Relaxed structures: GeSc2Se2Te2

Biaxial strain was applied to GeSc2Se2Te2 in the (001) plane. Positive strain is tensile. Indices refer to the conventional cell of the ordered crystal (Imm2). The atoms and the rest of the lattice relaxed, so that the only stress is the imposed one.

GeSc2Se2Te2 (Imm2), -1% biaxial strain in the (001) plane, relaxed in LDA (GPAW) (doubtful):
{"group": "Imm2", "cell": {"a": 5.481, "b": 5.575, "c": 11.045}, "sites": [["Ge", "2a", 0, 0, 0.0127], ["Sc", "2a", 0, 0, 0.4878], ["Sc", "2b", 0, 0.5, 0.742], ["Se", "2a", 0, 0, 0.2536], ["Se", "2b", 0, 0.5, 0.5027], ["Te", "2a", 0, 0, 0.7475], ["Te", "2b", 0, 0.5, 0.0037]]}

GeSc2Se2Te2 (Imm2), -2% biaxial strain in the (001) plane, relaxed in LDA (GPAW) (doubtful):
{"group": "Imm2", "cell": {"a": 5.426, "b": 5.519, "c": 11.071}, "sites": [["Ge", "2a", 0, 0, 0.0129], ["Sc", "2a", 0, 0, 0.4874], ["Sc", "2b", 0, 0.5, 0.7421], ["Se", "2a", 0, 0, 0.2535], ["Se", "2b", 0, 0.5, 0.5026], ["Te", "2a", 0, 0, 0.7476], ["Te", "2b", 0, 0.5, 0.0038]]}

GeSc2Se2Te2 (Imm2), -3% biaxial strain in the (001) plane, relaxed in LDA (GPAW) (doubtful):
{"group": "Imm2", "cell": {"a": 5.37, "b": 5.462, "c": 11.094}, "sites": [["Ge", "2a", 0, 0, 0.0127], ["Sc", "2a", 0, 0, 0.4867], ["Sc", "2b", 0, 0.5, 0.7424], ["Se", "2a", 0, 0, 0.2533], ["Se", "2b", 0, 0.5, 0.5027], ["Te", "2a", 0, 0, 0.7477], ["Te", "2b", 0, 0.5, 0.0045]]}

GeSc2Se2Te2 (Imm2), -3% biaxial strain in the (001) plane, other dimensions held, relaxed in LDA (GPAW) (doubtful):
{"group": "Imm2", "cell": {"a": 5.37, "b": 5.462, "c": 11.021}, "sites": [["Ge", "2a", 0, 0, 0.0112], ["Sc", "2a", 0, 0, 0.4867], ["Sc", "2b", 0, 0.5, 0.7428], ["Se", "2a", 0, 0, 0.253], ["Se", "2b", 0, 0.5, 0.502], ["Te", "2a", 0, 0, 0.7481], ["Te", "2b", 0, 0.5, 0.0062]]}
